Ag4In3Sn (Pmm2)

Ag4In3Sn was derived from Cu4In3Sn (Pmm2; itself made from Au4In3Sn by substitution) by replacing Cu by Ag.

We optimised the atoms and lattice with plane-wave PBE in VASP, keeping the symmetry. For comparison we relaxed it with the machine-learned potential PET-OMat-S.

Computing times, on virtual CPUs of a shared server
Method | k-points | One run
PBE (VASP) | 11×9×4 | 1.9 min on 4 CPUs
r2SCAN (VASP) | 11×9×4 | 5.4 min on 12 CPUs
PET-OMat-S | n/a | under 1 s on 1 CPU
One run is the wall time to compute the 8-atom cell from scratch, at fixed geometry with those k-points, plus any analysis of its bands, orbitals and charges, which differs between methods.

The density of states is a broadened average over interpolated bands, and can be 20% or more from the value at the Fermi level itself. The k-mesh alone can make changes of about 3% in the density of states, so its trend here is hardly resolved.

The crystal is orthorhombic (Pmm2). Its primitive cell in extended XYZ format, in Å:
8
Lattice="3.5448 0 0 0 4.6497 0 0 0 10.7261" pbc="T T T"
Ag 1.772 2.325 0.848
Ag 0 2.325 6.224
Ag 0 0 4.501
Ag 1.772 0 9.881
In 0 2.325 9.097
In 0 0 1.621
In 1.772 0 7.002
Sn 1.772 2.325 3.731

Formation energy (eV/atom): PBE gives −0.008, PET-OMat-S gives −0.024
Volume per atom (Å³): PBE gives 22.10, PET-OMat-S gives 22.03
Density of states within 0.4 eV of E_F (states/eV per atom): PBE gives 0.34

It has no band gap in PBE.

At 0 K, PET-OMat-S finds a vibration that is very soft or unstable.